Relaxed structures: CmSe2

In CmSe2, one Se atom in 16 (8-fold site) was replaced by As, Br or Te. All runs used one cell of 24 atoms, in which the atoms and the lattice relaxed.

CmSe2 (P4/nmm), spin-polarized, relaxed in PBEsol:
{"group": "P4/nmm", "origin": 2, "cell": {"a": 4.049, "c": 8.306}, "sites": [["Cm", "2c", 0.25, 0.25, 0.2733], ["Se", "2a", 0.25, 0.75, 0], ["Se", "2c", 0.25, 0.25, 0.6322]]}

CmSe2 (P4/nmm), spin-polarized, relaxed in r2SCAN:
{"group": "P4/nmm", "origin": 2, "cell": {"a": 4.125, "c": 8.455}, "sites": [["Cm", "2c", 0.25, 0.25, 0.274], ["Se", "2a", 0.25, 0.75, 0], ["Se", "2c", 0.25, 0.25, 0.6316]]}

As substituting for Se (8-fold site) in CmSe2 (P4/nmm), 1 in 16, spin-polarized, relaxed in PBEsol:
{"group": "I-4m2", "cell": {"a": 8.076, "c": 16.694}, "sites": [["As", "2a", 0, 0, 0], ["Cm", "8i", 0, 0.2472, 0.8599], ["Cm", "8i", 0, 0.249, 0.366], ["Se", "2b", 0, 0, 0.5], ["Se", "4f", 0, 0.5, 0.5006], ["Se", "8g", 0.2364, 0.2364, 0], ["Se", "8i", 0, 0.2497, 0.6826], ["Se", "8i", 0, 0.252, 0.1857]]}

As substituting for Se (8-fold site) in CmSe2 (P4/nmm), 1 in 16, spin-polarized, relaxed in r2SCAN:
{"group": "I-4m2", "cell": {"a": 8.219, "c": 17.011}, "sites": [["As", "2a", 0, 0, 0], ["Cm", "8i", 0, 0.2462, 0.8588], ["Cm", "8i", 0, 0.2488, 0.3664], ["Se", "2b", 0, 0, 0.5], ["Se", "4f", 0, 0.5, 0.5002], ["Se", "8g", 0.2338, 0.2338, 0], ["Se", "8i", 0, 0.2498, 0.6823], ["Se", "8i", 0, 0.2519, 0.1865]]}

Br substituting for Se (8-fold site) in CmSe2 (P4/nmm), 1 in 16, spin-polarized, relaxed in PBEsol:
{"group": "I-4m2", "cell": {"a": 8.175, "c": 16.502}, "sites": [["Br", "2a", 0, 0, 0], ["Cm", "8i", 0, 0.2519, 0.3599], ["Cm", "8i", 0, 0.2558, 0.8659], ["Se", "2b", 0, 0, 0.5], ["Se", "4f", 0, 0.5, 0.0005], ["Se", "8g", 0.2331, 0.2331, 0.5], ["Se", "8i", 0, 0.2472, 0.1809], ["Se", "8i", 0, 0.2502, 0.6858]]}

Br substituting for Se (8-fold site) in CmSe2 (P4/nmm), 1 in 16, spin-polarized, relaxed in r2SCAN:
{"group": "I-4m2", "cell": {"a": 8.34, "c": 16.77}, "sites": [["Br", "2a", 0, 0, 0], ["Cm", "8i", 0, 0.2525, 0.3594], ["Cm", "8i", 0, 0.2571, 0.8661], ["Se", "2b", 0, 0, 0.5], ["Se", "4f", 0, 0.5, 0.5001], ["Se", "8g", 0.23, 0.23, 0.5], ["Se", "8i", 0, 0.2476, 0.1809], ["Se", "8i", 0, 0.2498, 0.6863]]}

Te substituting for Se (8-fold site) in CmSe2 (P4/nmm), 1 in 16, spin-polarized, relaxed in PBEsol:
{"group": "I-4m2", "cell": {"a": 8.155, "c": 16.65}, "sites": [["Cm", "8i", 0, 0.2518, 0.3648], ["Cm", "8i", 0, 0.2543, 0.8591], ["Se", "2b", 0, 0, 0.5], ["Se", "4f", 0, 0.5, 0.5014], ["Se", "8g", 0.2485, 0.2485, 0], ["Se", "8i", 0, 0.2486, 0.6827], ["Se", "8i", 0, 0.2502, 0.1846], ["Te", "2a", 0, 0, 0]]}

Te substituting for Se (8-fold site) in CmSe2 (P4/nmm), 1 in 16, spin-polarized, relaxed in r2SCAN:
{"group": "I-4m2", "cell": {"a": 8.311, "c": 16.937}, "sites": [["Cm", "8i", 0, 0.252, 0.3662], ["Cm", "8i", 0, 0.2532, 0.8579], ["Se", "2b", 0, 0, 0.5], ["Se", "4f", 0, 0.5, 0.5014], ["Se", "8g", 0.2434, 0.2434, 0], ["Se", "8i", 0, 0.2491, 0.6826], ["Se", "8i", 0, 0.2498, 0.1857], ["Te", "2a", 0, 0, 0]]}
